Relaxed structures: GaAlAs2

In GaAlAs2, one As atom in 14 (next to 3 Al and 1 Ga) was replaced by S, Ge or Sn. All runs used one cell of 28 atoms, in which the atoms and the lattice relaxed.

S substituting for As (next to 3 Al and 1 Ga) in GaAlAs2 (R3m), 1 in 14, relaxed in PBE (GPAW):
{"group": "R3", "cell": {"a": 10.74, "c": 20.02}, "sites": [["Al", "3a", 0, 0, 0.3754], ["Al", "9b", 0.0466, 0.8114, 0.0426], ["Al", "9b", 0.145, 0.4277, 0.3753], ["As", "3a", 0, 0, 0.4991], ["As", "9b", 0.0475, 0.8112, 0.1658], ["As", "9b", 0.0514, 0.8105, 0.6669], ["As", "9b", 0.1415, 0.4261, 0.4993], ["As", "9b", 0.1423, 0.4261, 0.0007], ["Ga", "3a", 0, 0, 0.8703], ["Ga", "9b", 0.0459, 0.8087, 0.5412], ["Ga", "9b", 0.1431, 0.4284, 0.8754], ["S", "3a", 0, 0, 0.0034]]}

Ge substituting for As (next to 3 Al and 1 Ga) in GaAlAs2 (R3m), 1 in 14, relaxed in PBE (GPAW):
{"group": "R3", "cell": {"a": 10.755, "c": 20.027}, "sites": [["Al", "3a", 0, 0, 0.3746], ["Al", "9b", 0.0477, 0.8103, 0.0416], ["Al", "9b", 0.1416, 0.428, 0.3746], ["As", "3a", 0, 0, 0.4991], ["As", "9b", 0.0468, 0.8094, 0.6674], ["As", "9b", 0.0481, 0.8083, 0.166], ["As", "9b", 0.1434, 0.4294, 0.4985], ["As", "9b", 0.1435, 0.4292, 0.9999], ["Ga", "3a", 0, 0, 0.8789], ["Ga", "9b", 0.0493, 0.8105, 0.5426], ["Ga", "9b", 0.1429, 0.4284, 0.875], ["Ge", "3a", 0, 0, 0.0008]]}

Sn substituting for As (next to 3 Al and 1 Ga) in GaAlAs2 (R3m), 1 in 14, relaxed in PBE (GPAW):
{"group": "R3", "cell": {"a": 10.819, "c": 20.119}, "sites": [["Al", "3a", 0, 0, 0.6253], ["Al", "9b", 0.0454, 0.2391, 0.2922], ["Al", "9b", 0.1329, 0.7175, 0.6227], ["As", "3a", 0, 0, 0.5007], ["As", "9b", 0.0454, 0.2349, 0.6675], ["As", "9b", 0.0482, 0.2398, 0.1691], ["As", "9b", 0.1407, 0.7157, 0.4993], ["As", "9b", 0.1438, 0.7113, 0.9989], ["Ga", "3a", 0, 0, 0.1277], ["Ga", "9b", 0.0488, 0.2389, 0.7925], ["Ga", "9b", 0.1448, 0.7161, 0.1235], ["Sn", "3a", 0, 0, 0.9991]]}
